Li2TiO3 (C2/m)

Li2TiO3 was built from Li2TiO3 (C2/c) by rearranging the Li and Ti atoms into a pattern of space group C2/m.

Structure relaxed by PBE in the program VASP. Relaxed separately: the machine-learned potential SevenNet-l3i5.

Computing times, on virtual CPUs of a shared server
Method | k-points | One run
PBE (VASP) | 7×7×3 | 2.8 min on 12 CPUs
SevenNet-l3i5 | n/a | 1.8 s on 1 CPU
One run is the wall time to compute the 24-atom cell from scratch, at fixed geometry with those k-points, plus any analysis of its bands, orbitals and charges, which differs between methods.

An atom moved by 1.3 Å as the cell relaxed, so its bonds may not be those that it was built with. The cell's proportions changed by 42% as it relaxed. A machine-learned potential finds that this structure, once disturbed, distorts and gains at least 7 meV per atom. The density of states is a broadened average over interpolated bands, and can be 20% or more from the value at the Fermi level itself. The orbitals' densities at the program's own Fermi level add up to more than the PBE density of states. Two such values in three are over 10% too low, and some by half.

{"space_group": "C2/m (No. 12)", "abc_angstrom": [5.174, 9.224, 10.27], "angles": [90, 90.18, 90], "sites": [["Li", "4i", 0.1754, 0, 0.43], ["Li", "4i", 0.1787, 0, 0.752], ["Li", "8j", 0.1582, 0.3258, 0.426], ["Ti", "8j", 0.3321, 0.1643, 0.1282], ["O", "4i", 0.1859, 0, 0.2077], ["O", "8j", 0.1469, 0.314, 0.2178], ["O", "2d", 0, 0.5, 0.5], ["O", "4g", 0, 0.1998, 0], ["O", "4h", 0, 0.1623, 0.5], ["O", "2b", 0, 0.5, 0]]}

Property | Method and value
Formation energy (eV/atom) | PBE gives −2.445, SevenNet-l3i5 gives −2.415
Volume per atom (Å³) | PBE gives 10.21, SevenNet-l3i5 gives 10.22
Density of states within 0.4 eV of E_F (states/eV per atom) | PBE gives 0.35

It has no band gap in PBE, and the states at the Fermi level are mainly O p and Ti d.

A sample of this composition has been made, with a cell that fits Fm-3m (quoted by Sokolov et al., 2023).

At 0 K, SevenNet-l3i5 finds it unstable against strain. In PBE another ordering, of space group C2/c, lies 222 meV/atom lower.